Computed properties of VMo (Pm-3m)

The starting structure is a calculated one from the Open Quantum Materials Database.

Method
The geometry is from r2SCAN (VASP, 500 eV cutoff) under symmetry constraints. Values from PBEsol (Quantum ESPRESSO) follow a separate relaxation.

Computing times, on virtual CPUs of a shared Intel Xeon server
Method | k-points | One run
r2SCAN (VASP) | 12×12×12 | not given
PBEsol (Quantum ESPRESSO) | 12×12×12 | 28 s on 1 CPU
rSCAN (GPAW) | 12×12×12 | not given
mBEEF (VASP) | 12×12×12 | not given
HSE06 (VASP) | 10×10×10 | not given
HSE12s (VASP) | 10×10×10 | not given
G0W0@PBE (VASP) | 10×10×10 | not given
RPA@r2SCAN (VASP) | n/a | not given
PBEsol+DMFT (w2dynamics) | 22×22×22 | not given
One run is the wall time to compute the 2-atom cell from scratch, at fixed geometry with those k-points, plus any analysis of its bands, orbitals and charges, which differs between methods. HSE06 (VASP) takes its exact exchange from every second k-point along each axis. G0W0@PBE (VASP) takes its exchange and screening from every second k-point along each axis. The RPA's time for a cell covers about twenty starts of its program, on the primitive cell and several k-meshes, which count as one run. DMFT's k-points and times are for primitive cells, which can have fewer atoms, and one run covers its bands and all the iterations of its loop.

The thermal expansion is from quasi-harmonic theory to first order, for the perfect crystal. Against 74 measured crystals, r2SCAN's mean coefficient was typically 10% off, and one time in ten 30% or more. PBEsol's was no worse, at 9% and 21%. The phonons were computed in supercells, with k-meshes of their own and a smearing of 0.3 eV. The learned potential's expansion is only a rough guide: typically 10% off PBEsol's, and at times a third or more. A metal's electrons add a small part, which the learned potential leaves out. The heat capacity is that of harmonic phonons and any free electrons at the static lattice, with the work of expansion. Against 65 measured crystals, the heat capacity in r2SCAN or PBEsol was typically 1.5% off, and one time in ten 5% or more.

Structure
The crystal is cubic (Pm-3m). Its primitive cell in fractional coordinates:
a, b, c = 3.06, 3.06, 3.06 Å; α, β, γ = 90°, 90°, 90°
V 0 0 0
Mo 0.5 0.5 0.5

Properties
Property | Method and value
Formation energy (eV/atom) | r2SCAN gives −0.134, PBEsol gives −0.130
Volume per atom (Å³) | r2SCAN gives 14.32, PBEsol gives 13.96
Mean linear thermal expansion coefficient at 300 K (10⁻⁶/K) | r2SCAN gives 6.41
Heat capacity at constant pressure at 300 K (J/(K·mol of atoms)) | r2SCAN gives 23.4

It has no band gap in r2SCAN, and the states at the Fermi level are mainly V d and Mo d. It has none in HSE06 or HSE12s either. Dynamical mean-field theory (PBEsol+DMFT in w2dynamics; U = 3.2 eV and J = 0.53 eV on Mo d; U = 4.9 eV and J = 0.64 eV on V d) describes the paramagnet at 600 K. Such results depend on U and J. The paramagnet is a Fermi liquid. It has a mass enhancement of 1.2 and no large unscreened d moment.

Stability
At 0 K, r2SCAN finds no imaginary vibration at the zone centre. The RPA's numerical error is about 5 meV per atom in a crystal with a clear gap and 15 in one without, or at times three times that, so it doesn't resolve smaller differences. In RPA@r2SCAN (VASP), at the r2SCAN geometry, this crystal's formation energy from the elements is −0.096 eV/atom.